Relaxed structures: CaCu4As2

Shear strain was applied to CaCu4As2 between [0001] and [1-100]. The strain is the decrease of the right angle between them, in hundredths of a radian. Only the atoms relaxed in the strained cells.

CaCu4As2 (R-3m), relaxed in BEEF-vdW (VASP):
{"group": "R-3m", "cell": {"a": 4.209, "c": 22.81}, "sites": [["As", "6c", 0, 0, 0.2534], ["Ca", "3a", 0, 0, 0], ["Cu", "6c", 0, 0, 0.1446], ["Cu", "6c", 0, 0, 0.4374]]}

CaCu4As2 (R-3m), relaxed in r2SCAN+SOC (our DFT code):
{"group": "R-3m", "cell": {"a": 4.121, "c": 22.64}, "sites": [["As", "6c", 0, 0, 0.2522], ["Ca", "3a", 0, 0, 0], ["Cu", "6c", 0, 0, 0.1447], ["Cu", "6c", 0, 0, 0.4385]]}

CaCu4As2 (R-3m), relaxed in HISS (our DFT code):
{"group": "R-3m", "cell": {"a": 4.164, "c": 22.654}, "sites": [["As", "6c", 0, 0, 0.251], ["Ca", "3a", 0, 0, 0], ["Cu", "6c", 0, 0, 0.1425], ["Cu", "6c", 0, 0, 0.4339]]}

CaCu4As2 (R-3m), relaxed in LDA (CP2K):
{"group": "R-3m", "cell": {"a": 4.066, "c": 22.154}, "sites": [["As", "6c", 0, 0, 0.2535], ["Ca", "3a", 0, 0, 0], ["Cu", "6c", 0, 0, 0.1443], ["Cu", "6c", 0, 0, 0.4384]]}

CaCu4As2 (R-3m), +2.25% shear strain between [0001] and [1-100], relaxed in r2SCAN (our DFT code):
{"group": "C2/m", "cell": {"a": 7.135, "b": 4.119, "c": 7.868, "beta": 106.3}, "sites": [["As", "4i", 0.245, 0.5, 0.2432], ["Ca", "2a", 0, 0, 0], ["Cu", "4i", 0.0639, 0.5, 0.6844], ["Cu", "4i", 0.1434, 0, 0.4346]]}

CaCu4As2 (R-3m), +2.25% shear strain between [0001] and [1-100], relaxed in PBEsol (our DFT code):
{"group": "C2/m", "cell": {"a": 7.089, "b": 4.092, "c": 7.772, "beta": 106.41}, "sites": [["As", "4i", 0.245, 0.5, 0.2415], ["Ca", "2a", 0, 0, 0], ["Cu", "4i", 0.0637, 0.5, 0.6852], ["Cu", "4i", 0.1432, 0, 0.4334]]}

CaCu4As2 (R-3m), +2.25% shear strain between [0001] and [1-100], relaxed in BEEF-vdW (VASP):
{"group": "C2/m", "cell": {"a": 7.291, "b": 4.209, "c": 7.93, "beta": 106.55}, "sites": [["As", "4i", 0.2441, 0.5, 0.2399], ["Ca", "2a", 0, 0, 0], ["Cu", "4i", 0.0648, 0.5, 0.6879], ["Cu", "4i", 0.1434, 0, 0.4338]]}

CaCu4As2 (R-3m), +2.25% shear strain between [0001] and [1-100], relaxed in r2SCAN+SOC (our DFT code):
{"group": "C2/m", "cell": {"a": 7.139, "b": 4.121, "c": 7.862, "beta": 106.32}, "sites": [["As", "4i", 0.245, 0.5, 0.2434], ["Ca", "2a", 0, 0, 0], ["Cu", "4i", 0.0641, 0.5, 0.6846], ["Cu", "4i", 0.1432, 0, 0.434]]}

CaCu4As2 (R-3m), +2.25% shear strain between [0001] and [1-100], relaxed in HSE06 (our DFT code):
{"group": "C2/m", "cell": {"a": 7.224, "b": 4.171, "c": 7.879, "beta": 106.5}, "sites": [["As", "4i", 0.2462, 0.5, 0.2456], ["Ca", "2a", 0, 0, 0], ["Cu", "4i", 0.0674, 0.5, 0.6961], ["Cu", "4i", 0.1417, 0, 0.4288]]}

CaCu4As2 (R-3m), +2.25% shear strain between [0001] and [1-100], relaxed in HISS (our DFT code):
{"group": "C2/m", "cell": {"a": 7.214, "b": 4.165, "c": 7.874, "beta": 106.49}, "sites": [["As", "4i", 0.247, 0.5, 0.2471], ["Ca", "2a", 0, 0, 0], ["Cu", "4i", 0.068, 0.5, 0.6984], ["Cu", "4i", 0.1414, 0, 0.4275]]}

CaCu4As2 (R-3m), +2.25% shear strain between [0001] and [1-100], relaxed in LDA (CP2K):
{"group": "C2/m", "cell": {"a": 7.043, "b": 4.066, "c": 7.698, "beta": 106.46}, "sites": [["As", "4i", 0.2443, 0.5, 0.2394], ["Ca", "2a", 0, 0, 0], ["Cu", "4i", 0.0637, 0.5, 0.6848], ["Cu", "4i", 0.1428, 0, 0.4327]]}

CaCu4As2 (R-3m), +4.5% shear strain between [0001] and [1-100], relaxed in r2SCAN (our DFT code):
{"group": "C2/m", "cell": {"a": 7.136, "b": 4.119, "c": 7.818, "beta": 105.12}, "sites": [["As", "4i", 0.2428, 0.5, 0.2434], ["Ca", "2a", 0, 0, 0], ["Cu", "4i", 0.0658, 0.5, 0.6842], ["Cu", "4i", 0.1423, 0, 0.4344]]}

CaCu4As2 (R-3m), +4.5% shear strain between [0001] and [1-100], relaxed in PBEsol (our DFT code):
{"group": "C2/m", "cell": {"a": 7.09, "b": 4.092, "c": 7.722, "beta": 105.22}, "sites": [["As", "4i", 0.2432, 0.5, 0.2417], ["Ca", "2a", 0, 0, 0], ["Cu", "4i", 0.0653, 0.5, 0.685], ["Cu", "4i", 0.1421, 0, 0.4332]]}

CaCu4As2 (R-3m), +4.5% shear strain between [0001] and [1-100], relaxed in BEEF-vdW (VASP):
{"group": "C2/m", "cell": {"a": 7.293, "b": 4.209, "c": 7.879, "beta": 105.37}, "sites": [["As", "4i", 0.2422, 0.5, 0.24], ["Ca", "2a", 0, 0, 0], ["Cu", "4i", 0.0662, 0.5, 0.6877], ["Cu", "4i", 0.1427, 0, 0.4338]]}

CaCu4As2 (R-3m), +4.5% shear strain between [0001] and [1-100], relaxed in r2SCAN+SOC (our DFT code):
{"group": "C2/m", "cell": {"a": 7.14, "b": 4.121, "c": 7.812, "beta": 105.14}, "sites": [["As", "4i", 0.2427, 0.5, 0.2436], ["Ca", "2a", 0, 0, 0], ["Cu", "4i", 0.0659, 0.5, 0.6844], ["Cu", "4i", 0.1421, 0, 0.4339]]}

CaCu4As2 (R-3m), +4.5% shear strain between [0001] and [1-100], relaxed in HSE06 (our DFT code):
{"group": "C2/m", "cell": {"a": 7.226, "b": 4.171, "c": 7.828, "beta": 105.32}, "sites": [["As", "4i", 0.2443, 0.5, 0.2457], ["Ca", "2a", 0, 0, 0], ["Cu", "4i", 0.0689, 0.5, 0.6957], ["Cu", "4i", 0.1407, 0, 0.4288]]}

CaCu4As2 (R-3m), +4.5% shear strain between [0001] and [1-100], relaxed in HISS (our DFT code):
{"group": "C2/m", "cell": {"a": 7.215, "b": 4.165, "c": 7.823, "beta": 105.31}, "sites": [["As", "4i", 0.2453, 0.5, 0.2472], ["Ca", "2a", 0, 0, 0], ["Cu", "4i", 0.0693, 0.5, 0.698], ["Cu", "4i", 0.1406, 0, 0.4275]]}

CaCu4As2 (R-3m), +4.5% shear strain between [0001] and [1-100], relaxed in LDA (CP2K):
{"group": "C2/m", "cell": {"a": 7.044, "b": 4.066, "c": 7.649, "beta": 105.28}, "sites": [["As", "4i", 0.2424, 0.5, 0.2396], ["Ca", "2a", 0, 0, 0], ["Cu", "4i", 0.0654, 0.5, 0.6846], ["Cu", "4i", 0.1416, 0, 0.4325]]}

CaCu4As2 (R-3m), +6.75% shear strain between [0001] and [1-100], relaxed in r2SCAN (our DFT code):
{"group": "C2/m", "cell": {"a": 7.139, "b": 4.119, "c": 7.768, "beta": 103.93}, "sites": [["As", "4i", 0.241, 0.5, 0.2436], ["Ca", "2a", 0, 0, 0], ["Cu", "4i", 0.0671, 0.5, 0.6839], ["Cu", "4i", 0.1416, 0, 0.4343]]}

CaCu4As2 (R-3m), +6.75% shear strain between [0001] and [1-100], relaxed in PBEsol (our DFT code):
{"group": "C2/m", "cell": {"a": 7.092, "b": 4.092, "c": 7.673, "beta": 104.04}, "sites": [["As", "4i", 0.2415, 0.5, 0.2419], ["Ca", "2a", 0, 0, 0], ["Cu", "4i", 0.0666, 0.5, 0.6848], ["Cu", "4i", 0.1413, 0, 0.433]]}

CaCu4As2 (R-3m), +6.75% shear strain between [0001] and [1-100], relaxed in BEEF-vdW (VASP):
{"group": "C2/m", "cell": {"a": 7.295, "b": 4.209, "c": 7.829, "beta": 104.19}, "sites": [["As", "4i", 0.2406, 0.5, 0.2402], ["Ca", "2a", 0, 0, 0], ["Cu", "4i", 0.0671, 0.5, 0.6873], ["Cu", "4i", 0.1422, 0, 0.4337]]}

CaCu4As2 (R-3m), +6.75% shear strain between [0001] and [1-100], relaxed in r2SCAN+SOC (our DFT code):
{"group": "C2/m", "cell": {"a": 7.143, "b": 4.121, "c": 7.763, "beta": 103.95}, "sites": [["As", "4i", 0.2408, 0.5, 0.2438], ["Ca", "2a", 0, 0, 0], ["Cu", "4i", 0.0673, 0.5, 0.684], ["Cu", "4i", 0.1413, 0, 0.4338]]}

CaCu4As2 (R-3m), +6.75% shear strain between [0001] and [1-100], relaxed in HSE06 (our DFT code):
{"group": "C2/m", "cell": {"a": 7.228, "b": 4.171, "c": 7.778, "beta": 104.14}, "sites": [["As", "4i", 0.2428, 0.5, 0.2458], ["Ca", "2a", 0, 0, 0], ["Cu", "4i", 0.0698, 0.5, 0.6951], ["Cu", "4i", 0.1402, 0, 0.4288]]}

CaCu4As2 (R-3m), +6.75% shear strain between [0001] and [1-100], relaxed in HISS (our DFT code):
{"group": "C2/m", "cell": {"a": 7.217, "b": 4.165, "c": 7.773, "beta": 104.12}, "sites": [["As", "4i", 0.244, 0.5, 0.2474], ["Ca", "2a", 0, 0, 0], ["Cu", "4i", 0.0701, 0.5, 0.6974], ["Cu", "4i", 0.14, 0, 0.4275]]}

CaCu4As2 (R-3m), +6.75% shear strain between [0001] and [1-100], relaxed in LDA (CP2K):
{"group": "C2/m", "cell": {"a": 7.046, "b": 4.066, "c": 7.6, "beta": 104.09}, "sites": [["As", "4i", 0.2407, 0.5, 0.2399], ["Ca", "2a", 0, 0, 0], ["Cu", "4i", 0.0668, 0.5, 0.6843], ["Cu", "4i", 0.1407, 0, 0.4322]]}
